Relaxed structures: Ba3IrO6

Films of Ba3IrO6 with (010) faces were cut to different thicknesses. Each has the bulk's composition, and bare surfaces. Indices refer to the conventional cell of the ordered crystal (C2/m). The in-plane lattice was held at the bulk's, and all atoms relaxed.

The (010) surface of Ba3IrO6 (C2/m), 6.0 Å film, spin-polarized, not the ground state, relaxed in r2SCAN:
20
Lattice="8.7719 0.0361 0 -0.42 6.3109 0 0 0 18.7319" pbc="T T F"
O 0.066 1.725 6.997
O 8.286 4.622 6.997
Ba 4.176 3.174 7.412
Ba 6.919 0.104 8.124
Ba 1.432 6.243 8.124
O 6.635 2.792 8.157
Ir -0.21 3.155 8.152
O 1.717 3.555 8.157
O 4.077 1.388 9.07
O 4.275 4.959 9.07
O 0.099 1.786 9.662
O 8.253 4.561 9.662
Ir 4.386 0.018 10.579
O 6.312 0.417 10.574
Ba 6.028 3.106 10.608
Ba 2.323 3.241 10.608
O 2.039 5.93 10.574
Ba 0 0 11.32
O 4.11 1.448 11.735
O 4.242 4.899 11.735

The (010) surface of Ba3IrO6 (C2/m), 6.0 Å film, spin-polarized, not the ground state, relaxed in PBEsol:
20
Lattice="8.7068 -0.0003 0 -0.4429 6.2644 0 0 0 18.7319" pbc="T T F"
O 0.065 1.695 7.024
O 8.199 4.569 7.024
Ba 4.132 3.132 7.425
Ba 6.878 0.079 8.135
Ba 1.386 6.185 8.135
O 6.564 2.723 8.168
Ir -0.221 3.132 8.176
O 1.7 3.541 8.168
O 4.031 1.363 9.059
O 4.233 4.901 9.059
O 0.101 1.769 9.673
O 8.163 4.495 9.673
Ir 4.353 0 10.556
O 6.275 0.409 10.564
Ba 5.961 3.053 10.597
Ba 2.303 3.211 10.597
O 1.989 5.855 10.564
Ba 0 0 11.306
O 4.067 1.437 11.708
O 4.196 4.827 11.708

The (010) surface of Ba3IrO6 (C2/m), 9.0 Å film, spin-polarized, not the ground state, relaxed in r2SCAN (doubtful: the cells may differ in a second way, such as a distortion that only some of them made, so their differences needn't come from the stated change):
30
Lattice="8.7719 0.0361 0 -0.42 6.3109 0 0 0 21.741" pbc="T T F"
O 8.303 1.752 6.64
O 0.049 4.595 6.64
Ir -0.21 3.155 7.79
Ba 4.176 3.174 7.865
Ba 1.871 0.034 7.983
O 1.719 2.748 7.958
O 6.633 3.599 7.958
Ba 6.48 6.313 7.983
O 8.331 1.815 9.24
O 0.021 4.533 9.24
O 4.766 1.322 9.45
O 3.586 5.025 9.45
Ba 0 0 10.87
Ir 4.386 0.018 10.87
O 2.532 0.544 10.87
Ba 6.569 3.074 10.87
Ba 1.783 3.273 10.87
O 5.82 5.803 10.87
O 4.766 1.322 12.291
O 3.586 5.025 12.291
O 8.331 1.815 12.501
O 0.021 4.533 12.501
Ba 1.871 0.034 13.758
O 1.719 2.748 13.783
O 6.633 3.599 13.783
Ba 6.48 6.313 13.758
Ba 4.176 3.174 13.876
Ir -0.21 3.155 13.951
O 8.303 1.752 15.101
O 0.049 4.595 15.101

The (010) surface of Ba3IrO6 (C2/m), 12.0 Å film, spin-polarized, not the ground state, relaxed in r2SCAN:
40
Lattice="8.7719 0.0361 0 -0.42 6.3109 0 0 0 24.7501" pbc="T T F"
O 8.388 1.751 6.738
O -0.036 4.596 6.738
Ba 4.176 3.174 7.559
Ir -0.21 3.155 7.891
O 1.732 2.845 8.017
O 6.62 3.502 8.017
Ba 1.824 0.099 8.051
Ba 6.527 6.248 8.051
O 4.744 1.324 9.14
O 3.608 5.023 9.14
O 8.422 1.785 9.385
O -0.07 4.562 9.385
Ir 4.386 0.018 10.572
O 2.512 0.561 10.589
Ba 6.506 3.06 10.65
Ba 1.846 3.287 10.65
O 5.84 5.786 10.589
Ba 0 0 11.224
O 4.792 1.324 11.91
O 3.56 5.023 11.91
O 8.156 1.886 12.84
O 0.196 4.461 12.84
Ba 4.176 3.174 13.526
Ba 6.442 0.15 14.1
Ba 1.91 6.197 14.1
O 1.664 2.613 14.161
Ir -0.21 3.155 14.178
O 6.688 3.734 14.161
O 4.526 1.425 15.365
O 3.826 4.922 15.365
O 8.204 1.885 15.61
O 0.148 4.462 15.61
O 2.444 0.328 16.733
Ba 2.351 3.074 16.699
Ba 6 3.273 16.699
O 5.908 6.019 16.733
Ir 4.386 0.018 16.859
Ba 0 0 17.191
O 4.56 1.458 18.012
O 3.792 4.889 18.012

The (010) surface of Ba3IrO6 (C2/m), 12.0 Å film, spin-polarized, not the ground state, relaxed in PBEsol:
40
Lattice="8.7068 -0.0003 0 -0.4429 6.2644 0 0 0 24.7501" pbc="T T F"
O 8.283 1.692 6.79
O -0.019 4.572 6.79
Ba 4.132 3.132 7.613
Ir -0.221 3.132 7.932
O 1.709 2.792 8.044
O 6.555 3.472 8.044
Ba 1.827 0.086 8.111
Ba 6.437 6.178 8.111
O 4.73 1.303 9.158
O 3.534 4.961 9.158
O 8.338 1.746 9.418
O -0.074 4.519 9.418
Ir 4.353 0 10.591
O 2.481 0.563 10.608
O 5.783 5.701 10.608
Ba 6.447 3.003 10.675
Ba 1.817 3.261 10.675
Ba 0 0 11.24
O 4.768 1.301 11.934
O 3.496 4.963 11.934
O 8.071 1.831 12.816
O 0.193 4.433 12.816
Ba 4.132 3.132 13.51
Ba 6.392 0.129 14.075
O 1.651 2.569 14.142
O 6.612 3.695 14.142
Ba 1.872 6.135 14.075
Ir -0.221 3.132 14.159
O 4.501 1.386 15.332
O 3.763 4.878 15.332
O 8.109 1.828 15.592
O 0.155 4.436 15.592
Ba 2.305 3.046 16.639
Ba 5.959 3.219 16.639
O 2.423 0.34 16.706
O 5.841 5.925 16.706
Ir 4.353 0 16.818
Ba 0 0 17.137
O 4.556 1.44 17.96
O 3.708 4.824 17.96
